Relaxed structures: Ti4Si3Ge

A uniaxial stress strained Ti4Si3Ge along [001]. Positive strain is tensile. Indices refer to the conventional cell of the ordered crystal (P2/m). The atoms and the rest of the lattice relaxed, so that the only stress is the imposed one.

Ti4Si3Ge (P2/m), -1.6% uniaxial strain along [001], relaxed in PBEsol (GPAW):
{"group": "P2/m", "cell": {"a": 4.314, "b": 3.641, "c": 7.42, "beta": 93.98}, "sites": [["Ge", "1e", 0.5, 0.5, 0], ["Si", "1a", 0, 0, 0], ["Si", "1c", 0, 0, 0.5], ["Si", "1h", 0.5, 0.5, 0.5], ["Ti", "2m", 0.4977, 0, 0.2561], ["Ti", "2n", 0.0014, 0.5, 0.7471]]}

Ti4Si3Ge (P2/m), -0.8% uniaxial strain along [001], relaxed in PBEsol (GPAW):
{"group": "P2/m", "cell": {"a": 4.3, "b": 3.629, "c": 7.48, "beta": 93.9}, "sites": [["Ge", "1e", 0.5, 0.5, 0], ["Si", "1a", 0, 0, 0], ["Si", "1c", 0, 0, 0.5], ["Si", "1h", 0.5, 0.5, 0.5], ["Ti", "2m", 0.4977, 0, 0.2561], ["Ti", "2n", 0.0014, 0.5, 0.7471]]}

Ti4Si3Ge (P2/m), +0.8% uniaxial strain along [001], relaxed in PBEsol (GPAW):
{"group": "P2/m", "cell": {"a": 4.276, "b": 3.605, "c": 7.601, "beta": 93.84}, "sites": [["Ge", "1e", 0.5, 0.5, 0], ["Si", "1a", 0, 0, 0], ["Si", "1c", 0, 0, 0.5], ["Si", "1h", 0.5, 0.5, 0.5], ["Ti", "2m", 0.4969, 0, 0.256], ["Ti", "2n", 0.0022, 0.5, 0.7472]]}

Ti4Si3Ge (P2/m), +1.6% uniaxial strain along [001], relaxed in PBEsol (GPAW):
{"group": "P2/m", "cell": {"a": 4.268, "b": 3.593, "c": 7.661, "beta": 93.88}, "sites": [["Ge", "1e", 0.5, 0.5, 0], ["Si", "1a", 0, 0, 0], ["Si", "1c", 0, 0, 0.5], ["Si", "1h", 0.5, 0.5, 0.5], ["Ti", "2m", 0.4981, 0, 0.2558], ["Ti", "2n", 0.0011, 0.5, 0.7474]]}

Ti4Si3Ge (P2/m), +1.6% uniaxial strain along [001], other dimensions held, relaxed in PBEsol (GPAW):
{"group": "P2/m", "cell": {"a": 4.289, "b": 3.617, "c": 7.661, "beta": 93.93}, "sites": [["Ge", "1e", 0.5, 0.5, 0], ["Si", "1a", 0, 0, 0], ["Si", "1c", 0, 0, 0.5], ["Si", "1h", 0.5, 0.5, 0.5], ["Ti", "2m", 0.4974, 0, 0.256], ["Ti", "2n", 0.0017, 0.5, 0.7472]]}
